Relaxed structures: BaGeF6

Films of BaGeF6 with (11-20) faces were cut to different thicknesses. Each has the bulk's composition, and bare surfaces. The in-plane lattice was held at the bulk's, and all atoms relaxed.

BaGeF6 (R-3m), relaxed in PBE (GPAW):
{"group": "R-3m", "cell": {"a": 7.497, "c": 7.219}, "sites": [["Ba", "3b", 0, 0, 0.5], ["F", "18h", 0.107, 0.5535, 0.819], ["Ge", "3a", 0, 0, 0]]}

The (11-20) surface of BaGeF6 (R-3m), 3.7 Å film, relaxed in PBE (GPAW):
8
Lattice="4.9525 -0.0068 0 -1.4362 6.3116 0 0 0 15.5434" pbc="T T F"
F 3.207 2.321 6.506
F 0.309 3.984 6.506
Ba 2.476 -0.003 7.772
F 0.327 1.589 7.772
Ge -0.718 3.156 7.772
F 3.189 4.716 7.772
F 3.207 2.321 9.037
F 0.309 3.984 9.037

The (11-20) surface of BaGeF6 (R-3m), 7.5 Å film, relaxed in PBE (GPAW):
16
Lattice="4.9525 -0.0068 0 -1.4362 6.3116 0 0 0 19.2885" pbc="T T F"
F 3.108 2.378 6.466
F 0.408 3.927 6.466
Ge -0.718 3.156 7.646
F 0.17 1.526 7.695
F 3.347 4.778 7.695
Ba 2.476 -0.003 7.948
F 3.118 2.504 9
F 0.398 3.8 9
F 1.116 0.645 10.289
F 2.4 5.66 10.289
Ba 1.758 3.152 11.34
Ge 0 0 11.642
F 4.065 1.623 11.593
F -0.549 4.682 11.593
F 1.126 0.771 12.823
F 2.39 5.534 12.823

The (11-20) surface of BaGeF6 (R-3m), 11.2 Å film, relaxed in PBE (GPAW):
24
Lattice="4.9525 -0.0068 0 -1.4362 6.3116 0 0 0 23.0337" pbc="T T F"
F 3.111 2.39 6.47
F 0.405 3.915 6.47
F 0.162 1.516 7.693
Ge -0.718 3.156 7.67
F 3.355 4.789 7.693
Ba 2.476 -0.003 7.863
F 3.113 2.504 9.006
F 0.403 3.801 9.006
F 1.176 0.61 10.247
F 2.341 5.695 10.247
Ge 0 0 11.517
F 4.197 1.66 11.517
Ba 1.758 3.152 11.517
F -0.68 4.645 11.517
F 1.176 0.61 12.787
F 2.341 5.695 12.787
F 3.113 2.504 14.028
F 0.403 3.801 14.028
Ba 2.476 -0.003 15.171
F 0.162 1.516 15.341
F 3.355 4.789 15.341
Ge -0.718 3.156 15.363
F 3.111 2.39 16.564
F 0.405 3.915 16.564
